Relaxed structures: KInO2

Superlattices of KInO2 and KScO2 were built with (0001) interfaces. Each has n planes of In and then n of Sc, and n was varied. Indices refer to the conventional cell of the ordered crystal (P63/mmc). Each stands free: its atoms and lattice relaxed, so the two kinds of layer share one in-plane lattice. The two pure crystals are given unstrained, in the same structure.

KInO2 (P63/mmc), relaxed in HSE06 (VASP):
{"group": "P6_3/mmc", "cell": {"a": 3.309, "c": 12.265}, "sites": [["In", "2a", 0, 0, 0], ["K", "2c", "1/3", "2/3", 0.25], ["O", "4f", "1/3", "2/3", 0.5922]]}

KInO2 (P63/mmc), relaxed in PBEsol (VASP):
{"group": "P6_3/mmc", "cell": {"a": 3.31, "c": 12.163}, "sites": [["In", "2a", 0, 0, 0], ["K", "2c", "1/3", "2/3", 0.25], ["O", "4f", "1/3", "2/3", 0.5939]]}

KInO2 (P63/mmc), relaxed in LDA (Quantum ESPRESSO):
{"group": "P6_3/mmc", "cell": {"a": 3.265, "c": 11.916}, "sites": [["In", "2a", 0, 0, 0], ["K", "2c", "1/3", "2/3", 0.25], ["O", "4f", "1/3", "2/3", 0.5947]]}

K2ScInO4 (P-3m1), 1 + 1 superlattice, relaxed in PBEsol (VASP):
{"group": "P-3m1", "cell": {"a": 3.255, "c": 12.169}, "sites": [["In", "1b", 0, 0, 0.5], ["K", "2d", "1/3", "2/3", 0.2478], ["O", "2d", "1/3", "2/3", 0.5957], ["O", "2d", "1/3", "2/3", 0.9121], ["Sc", "1a", 0, 0, 0]]}

K2ScInO4 (P-3m1), 1 + 1 superlattice, relaxed in r2SCAN (VASP):
{"group": "P-3m1", "cell": {"a": 3.265, "c": 12.251}, "sites": [["In", "1b", 0, 0, 0.5], ["K", "2d", "1/3", "2/3", 0.2483], ["O", "2d", "1/3", "2/3", 0.5945], ["O", "2d", "1/3", "2/3", 0.912], ["Sc", "1a", 0, 0, 0]]}

K2ScInO4 (P-3m1), 1 + 1 superlattice, relaxed in LDA (Quantum ESPRESSO):
{"group": "P-3m1", "cell": {"a": 3.208, "c": 11.937}, "sites": [["In", "1b", 0, 0, 0.5], ["K", "2d", "1/3", "2/3", 0.2479], ["O", "2d", "1/3", "2/3", 0.5964], ["O", "2d", "1/3", "2/3", 0.9114], ["Sc", "1a", 0, 0, 0]]}

K2ScInO4 (P-6m2), 2 + 2 superlattice, relaxed in PBEsol (VASP):
{"group": "P-6m2", "cell": {"a": 3.255, "c": 24.336}, "sites": [["In", "2g", 0, 0, 0.3739], ["K", "1c", "1/3", "2/3", 0], ["K", "1d", "1/3", "2/3", 0.5], ["K", "2i", "2/3", "1/3", 0.2478], ["O", "2h", "1/3", "2/3", 0.1678], ["O", "2h", "1/3", "2/3", 0.326], ["O", "2i", "2/3", "1/3", 0.0799], ["O", "2i", "2/3", "1/3", 0.4217], ["Sc", "2g", 0, 0, 0.1239]]}

K2ScInO4 (P-6m2), 2 + 2 superlattice, relaxed in r2SCAN (VASP):
{"group": "P-6m2", "cell": {"a": 3.265, "c": 24.503}, "sites": [["In", "2g", 0, 0, 0.3741], ["K", "1c", "1/3", "2/3", 0], ["K", "1d", "1/3", "2/3", 0.5], ["K", "2i", "2/3", "1/3", 0.2483], ["O", "2h", "1/3", "2/3", 0.1681], ["O", "2h", "1/3", "2/3", 0.3268], ["O", "2i", "2/3", "1/3", 0.0801], ["O", "2i", "2/3", "1/3", 0.4214], ["Sc", "2g", 0, 0, 0.1241]]}

KScO2 (P63/mmc), relaxed in HSE06 (VASP):
{"group": "P6_3/mmc", "cell": {"a": 3.22, "c": 12.246}, "sites": [["K", "2c", "1/3", "2/3", 0.25], ["O", "4f", "1/3", "2/3", 0.5885], ["Sc", "2a", 0, 0, 0]]}

KScO2 (P63/mmc), relaxed in PBEsol (VASP):
{"group": "P6_3/mmc", "cell": {"a": 3.203, "c": 12.136}, "sites": [["K", "2c", "1/3", "2/3", 0.25], ["O", "4f", "1/3", "2/3", 0.5895], ["Sc", "2a", 0, 0, 0]]}

KScO2 (P63/mmc), relaxed in LDA (Quantum ESPRESSO):
{"group": "P6_3/mmc", "cell": {"a": 3.156, "c": 11.919}, "sites": [["K", "2c", "1/3", "2/3", 0.25], ["O", "4f", "1/3", "2/3", 0.5901], ["Sc", "2a", 0, 0, 0]]}
